Relaxed structures: Re

Films of Re with (11-20) faces were cut to different thicknesses. Each has the bulk's composition, and bare surfaces. The in-plane lattice was held at the bulk's, and all atoms relaxed.

The (11-20) surface of Re (P63/mmc), 4.1 Å film, relaxed in PBEsol (VASP):
6
Lattice="4.4422 0 0 0 4.7649 0 0 0 15.751" pbc="T T F"
Re 3.332 0.661 6.622
Re 1.111 4.104 6.622
Re 1.111 1.554 7.875
Re 3.332 3.211 7.875
Re 3.332 0.661 9.129
Re 1.111 4.104 9.129

The (11-20) surface of Re (P63/mmc), 6.9 Å film, relaxed in PBEsol (VASP):
10
Lattice="4.4422 0 0 0 4.7649 0 0 0 18.5019" pbc="T T F"
Re 3.332 0.678 6.631
Re 1.111 4.087 6.631
Re 1.111 1.564 7.834
Re 3.332 3.201 7.834
Re 3.332 0.795 9.251
Re 1.111 3.969 9.251
Re 1.111 1.564 10.668
Re 3.332 3.201 10.668
Re 3.332 0.678 11.871
Re 1.111 4.087 11.871

The (11-20) surface of Re (P63/mmc), 9.6 Å film, relaxed in PBEsol (VASP):
14
Lattice="4.4422 0 0 0 4.7649 0 0 0 21.2529" pbc="T T F"
Re 3.332 0.684 6.654
Re 1.111 4.081 6.654
Re 1.111 1.56 7.813
Re 3.332 3.204 7.813
Re 3.332 0.792 9.229
Re 1.111 3.973 9.229
Re 1.111 1.602 10.626
Re 3.332 3.162 10.626
Re 3.332 0.792 12.024
Re 1.111 3.973 12.024
Re 1.111 1.56 13.44
Re 3.332 3.204 13.44
Re 3.332 0.684 14.599
Re 1.111 4.081 14.599

The (11-20) surface of Re (P63/mmc), 12.4 Å film, relaxed in PBEsol (VASP):
18
Lattice="4.4422 0 0 0 4.7649 0 0 0 24.0039" pbc="T T F"
Re 3.332 0.687 6.65
Re 1.111 4.078 6.65
Re 1.111 1.558 7.814
Re 3.332 3.207 7.814
Re 3.332 0.785 9.241
Re 1.111 3.98 9.241
Re 1.111 1.594 10.617
Re 3.332 3.171 10.617
Re 3.332 0.81 12.002
Re 1.111 3.955 12.002
Re 1.111 1.594 13.387
Re 3.332 3.171 13.387
Re 3.332 0.785 14.763
Re 1.111 3.98 14.763
Re 1.111 1.558 16.19
Re 3.332 3.207 16.19
Re 3.332 0.687 17.354
Re 1.111 4.078 17.354
